Relaxed structures: WCrO6

In WCrO6, every W atom was replaced by Mo or Te. Each began in the structure of WCrO6, and the atoms and the lattice relaxed within its symmetry.

WCrO6 (Amm2), unstable to distortion according to a learned potential, relaxed in r2SCAN+rVV10 (VASP):
{"group": "Amm2", "cell": {"a": 7.08, "b": 5.473, "c": 5.542}, "sites": [["Cr", "2b", 0.5, 0, 0.0748], ["O", "4c", 0.2638, 0, 0.9662], ["O", "4d", 0, 0.2476, 0.2356], ["O", "4e", 0.5, 0.2328, 0.2482], ["W", "2a", 0, 0, 0.0252]]}

WCrO6 (Amm2), unstable to distortion according to a learned potential, relaxed in vdW-DF-cx (SIESTA):
{"group": "Amm2", "cell": {"a": 7.087, "b": 5.455, "c": 5.545}, "sites": [["Cr", "2b", 0.5, 0, 0.4662], ["O", "4c", 0.2644, 0, 0.357], ["O", "4d", 0, 0.2493, 0.6242], ["O", "4e", 0.5, 0.2335, 0.6382], ["W", "2a", 0, 0, 0.4121]]}

MoCrO6 (Amm2), unstable to distortion according to a learned potential, relaxed in r2SCAN+rVV10 (VASP):
{"group": "Amm2", "cell": {"a": 6.877, "b": 5.687, "c": 5.659}, "sites": [["Cr", "2b", 0.5, 0, 0.4635], ["Mo", "2a", 0, 0, 0.4398], ["O", "4c", 0.2626, 0, 0.3415], ["O", "4d", 0, 0.2359, 0.6322], ["O", "4e", 0.5, 0.2234, 0.6333]]}

MoCrO6 (Amm2), unstable to distortion according to a learned potential, relaxed in vdW-DF-cx (SIESTA):
{"group": "Amm2", "cell": {"a": 6.926, "b": 5.607, "c": 5.656}, "sites": [["Cr", "2b", 0.5, 0, 0.0748], ["Mo", "2a", 0, 0, 0.0456], ["O", "4c", 0.2636, 0, 0.9547], ["O", "4d", 0, 0.2413, 0.2416], ["O", "4e", 0.5, 0.2265, 0.2435]]}

TeCrO6 (Amm2), unstable to distortion according to a learned potential, relaxed in r2SCAN+rVV10 (VASP):
{"group": "Amm2", "cell": {"a": 7.097, "b": 5.372, "c": 5.4}, "sites": [["Cr", "2b", 0.5, 0, 0.4733], ["O", "4c", 0.2646, 0, 0.3565], ["O", "4d", 0, 0.2486, 0.6257], ["O", "4e", 0.5, 0.2354, 0.6522], ["Te", "2a", 0, 0, 0.3751]]}

TeCrO6 (Amm2), held on the lattice of WCrO6, relaxed in r2SCAN+rVV10 (VASP):
{"group": "Amm2", "cell": {"a": 7.079, "b": 5.474, "c": 5.544}, "sites": [["Cr", "2b", 0.5, 0, 0.0871], ["O", "4c", 0.2663, 0, 0.9648], ["O", "4d", 0, 0.2475, 0.2376], ["O", "4e", 0.5, 0.2311, 0.261], ["Te", "2a", 0, 0, 0.9862]]}
